Tetragonal Sr2NdNi3O8 from first principles

The starting structure is that of Ba2PrCu3O8 (P4/mmm), with Pr replaced by Nd, Cu replaced by Ni, and Ba replaced by Sr.

VASP relaxed the atoms and the lattice in PBE+U, with PBE PAW potentials (O, Ni_pv, Sr_sv, Nd_3), a 520 eV cutoff, Gaussian smearing of 0.05 eV, U = 6.2 eV on Ni d and 6×6×2 k-points along the computed cell's own vectors. r2SCAN was run once at that geometry, with no U, from the same starting spins. The spins are collinear and spin–orbit coupling is left out, so no moment has an orbital part. An atom's moment is the part within a sphere round it, so the atoms' moments needn't add up to the cell's. In a test, such moments on V to Ni lay typically 0.2 to 0.4 μB from measured ordered moments. In a test, a search of spin orders like the one below ended with antiparallel spins for three in four known antiferromagnets, and with parallel ones for seven in eight ferromagnets.

Computing times, on virtual CPUs of a shared Intel Xeon server
Method | k-points | Work | Runs | Total CPU time
PBE+U (VASP) | 6×6×2 | 1 cell of 14 atoms, relaxed | 14 | 21 h
r2SCAN (VASP) | 6×6×2 | 1 cell of 14 atoms, fixed geometry | 1 | 32 min
A total includes any relaxation, mostly from another method's geometry, and further runs for band edges, spin states, other properties or references, whose cells and meshes can differ.

The 4f electrons of Nd are frozen in the core, as in Nd³⁺, so no computed moment includes theirs. By Hund's rules the free ion has 3.27 μB, from spin and orbit together, and a crystal's field can lower that. In a metal, r2SCAN tends to overstate moments. The PBE+U formation energy is against the pure elements, each relaxed by the same method but with no U on Ni. It includes the fitted corrections of Wang et al. (2021) that the Materials Project uses: −0.687 eV for each O and −2.541 eV for each Ni. In a test on known compounds, such values lay typically 0.05 eV per atom from measured enthalpies, and over 0.18 in one case of ten. It doesn't show whether the crystal is stable against other compounds.

The crystal is tetragonal (P4/mmm). Its 14-atom cell in POSCAR format:
Sr2NdNi3O8
1.0
3.9077 0 0
0 3.9077 0
0 0 11.4667
O Ni Sr Nd
8 3 2 1
Direct
0.5 0 0.6316
0 0.5 0.3684
0.5 0 0
0 0.5 0.6316
0.5 0.5 0.1669
0.5 0.5 0.8331
0.5 0 0.3684
0 0.5 0
0.5 0.5 0.3352
0.5 0.5 0.6648
0.5 0.5 0
0 0 0.8385
0 0 0.1615
0 0 0.5

Spin moments in μB, without the 4f electrons of Nd, in the same order of atoms:
PBE+U: −0.08 −0.08 −0.31 −0.08 −0.22 −0.22 −0.08 −0.31 1.59 1.59 1.31 0.00 0.00 0.01
r2SCAN: 0.00 0.00 −0.13 0.00 −0.05 −0.05 0.00 −0.13 1.23 1.23 0.82 0.00 0.00 0.00

Net spin moment of the 14-atom cell, without the 4f electrons of Nd: PBE+U gives 3.00 μB, r2SCAN gives 2.97 μB
Formation energy: PBE+U gives −2.096 eV/atom
Volume: PBE+U gives 12.51 Å³ per atom

In PBE+U the state given has parallel spins, and no gap or one of under 0.1 eV. Its spins started with sizes of 1 μB on Ni. The crystal was first relaxed from a start with parallel spins, and two other patterns of signs were then tried at that geometry. The first state is the one given. The nearest other had antiparallel spins that cancel, and lay 30 meV per atom of Ni above it. An order that wasn't tried may lie lower. The relaxation kept the symmetry of the atoms and their starting spins. Any distortions of under 0.02 Å were then averaged out.